Computed properties of Cu2InAlO4 (Pnnm)

The starting structure is that of CuInO2 (P6_3/mmc), with 1/2 of the In replaced by Al in one ordered arrangement.

Structure relaxed by PBE in the program VASP. Also run on that structure: the hybrid HSE06 (VASP) and r2SCAN (VASP). Relaxed separately: the machine-learned potential MACE-MPA-0+D3(BJ).

Computing times, on virtual CPUs of a shared server
Method | k-points | One run
PBE (VASP) | 5×2×8 | 3.7 min on 2 CPUs
r2SCAN (VASP) | 5×2×8 | 5.7 min on 8 CPUs
HSE06 (VASP) | 3×1×5 | 7 min on 6 CPUs
MACE-MPA-0+D3(BJ) | n/a | 1.1 s on 1 CPU
One run is the wall time to compute the 16-atom cell from scratch, at fixed geometry with those k-points, plus any analysis of its bands, orbitals and charges, which differs between methods.

data_Cu2InAlO4
_symmetry_space_group_name_H-M 'Pnnm'
_symmetry_Int_Tables_number 58
_cell_length_a 5.476
_cell_length_b 11.494
_cell_length_c 3.099
_cell_angle_alpha 90
_cell_angle_beta 90
_cell_angle_gamma 90
loop_
_atom_site_label
_atom_site_fract_x
_atom_site_fract_y
_atom_site_fract_z
O1 0.3593 0.5867 0
O2 0.7036 0.09 0
Al1 0 0 0
Cu1 0.6727 0.252 0
In1 0 0.5 0

Al has 6 O at 1.92 to 2.00 Å; In has 6 O at 2.17 to 2.21 Å.

Property | Method and value
Band gap (eV) | PBE gives 0.99, HSE06 gives 2.35, r2SCAN gives 1.29
Formation energy (eV/atom) | PBE gives −1.548, MACE-MPA-0+D3(BJ) gives −1.693
Volume per atom (Å³) | PBE gives 12.19, MACE-MPA-0+D3(BJ) gives 11.98
Bulk modulus (GPa) | MACE-MPA-0+D3(BJ) gives 149
Harmonic-mean electron mass (m_e) | PBE gives 0.538, r2SCAN gives 0.548

In PBE the gap is indirect; the valence edge is mainly Cu d.

At 0 K, MACE-MPA-0+D3(BJ) finds no imaginary vibration in a supercell of 64 atoms.